Computed properties of CdIn2SiAsP3 (Cm)

This crystal was derived from CdIn2SiAs4 (I-42m) by replacing 75% of the As by P in an ordered pattern.

How was it computed?
HSE06: hybrid DFT (our DFT code), gave the structure
r2SCAN: meta-GGA DFT (our DFT code), relaxed for itself
PET-OMAD-S: machine-learned potential, relaxed for itself

Computing times, on virtual CPUs of a shared AMD EPYC server
Method | k-points | One run
HSE06 (our DFT code) | 4×4×4 | 2.4 min on 2 CPUs
r2SCAN (our DFT code) | 6×6×6 | 3.3 min on 1 CPU
mBEEF (VASP) | 6×6×6 | not given
r2SCAN+rVV10 (our DFT code) | 6×6×6 | 2.4 min on 1 CPU
DD-RSH-CAM (our DFT code) | 3×3×3 | 2.3 min on 1 CPU
PET-OMAD-S | n/a | 1.1 s on 1 CPU
One run is the wall time to compute the 8-atom cell from scratch, at fixed geometry with those k-points, plus any analysis of its bands, orbitals and charges, which differs between methods. One run of DD-RSH-CAM (our DFT code) leaves out the run for its permittivity. Semilocal runs correct the energies, forces and stresses of HSE06 (our DFT code) for a coarse k-mesh, and a single run's time leaves them out.

The formation energy's elemental references include orthorhombic P.

Where are the atoms?
data_CdIn2SiAsP3
_symmetry_space_group_name_H-M 'Cm'
_symmetry_Int_Tables_number 8
_cell_length_a 8.286
_cell_length_b 8.267
_cell_length_c 6.962
_cell_angle_alpha 90
_cell_angle_beta 126.12
_cell_angle_gamma 90
loop_
_atom_site_label
_atom_site_fract_x
_atom_site_fract_y
_atom_site_fract_z
Si1 0.4923 0 0.996
P1 0.3824 0.2256 0.7678
As1 0.8441 0 0.2315
P2 0.3892 0 0.2324
Cd1 0.0051 0 0.995
In1 0.0023 0.2549 0.5048

What does the calculation predict?
Method | Band gap (eV) | Formation energy (eV/atom) | Volume per atom (Å³) | Bulk modulus (GPa)
HSE06 | 1.75 | −0.293 | 24.08 | n/a
r2SCAN | 1.40 | −0.317 | 24.10 | n/a
PET-OMAD-S | n/a | −0.186 | 23.78 | 68

In HSE06 the gap is direct. OptB88-vdW in the program VASP disagrees on the band gap, giving 0.85 eV. PBEsol in our DFT code disagrees on the band gap, giving 0.96 eV.

What is known of its stability?
At 0 K, HSE06 finds no imaginary vibration at the zone centre. Its HSE06 energy of mixing from CdIn2SiAs4 and CdIn2SiP4 in the I-42m structure is +3 meV/atom.